Relaxed structures: LiInSe2

Films of LiInSe2 with (010) faces were cut to different thicknesses. Each has the bulk's composition, and bare surfaces. Indices refer to the conventional cell of the ordered crystal (Pna21). On the hexagonal axes of the simpler crystal in which Li and In aren't told apart, (010) is of the type {11-20}. The in-plane lattice was held at the bulk's, and all atoms relaxed.

The (010) surface of LiInSe2 (Pna21), 17.1 Å film, relaxed in PBE:
32
Lattice="6.9262 0 0 0 7.3311 0 0 0 28.0311" pbc="T T F"
Se 6.144 3.983 6.288
Se 2.621 6.718 6.492
Li 0.14 6.208 6.904
In 3.863 4.527 7.054
Li 6.845 3.034 8.52
Se 6.087 0.553 8.596
In 3.444 0.602 8.663
Se 2.519 3.062 8.734
Se 6.013 4.265 10.727
In 6.896 6.747 10.814
Li 3.418 4.3 10.857
Se 2.607 6.741 10.857
Se 2.583 3.066 12.934
In 6.874 3.082 12.91
Li 3.413 0.638 12.962
Se 5.995 0.606 12.972
In 3.411 4.249 15.121
Se 6.046 4.265 15.097
Se 2.532 6.725 15.059
Li 6.876 6.693 15.069
In 3.433 0.584 17.217
Se 6.07 0.59 17.175
Li 6.881 3.031 17.174
Se 2.55 3.066 17.304
Se 5.982 4.269 19.297
In 6.907 6.729 19.368
Se 2.624 6.778 19.435
Li 3.382 4.297 19.511
In 0.4 2.805 20.978
Li 3.603 1.124 21.127
Se 6.084 0.613 21.539
Se 2.681 3.348 21.743
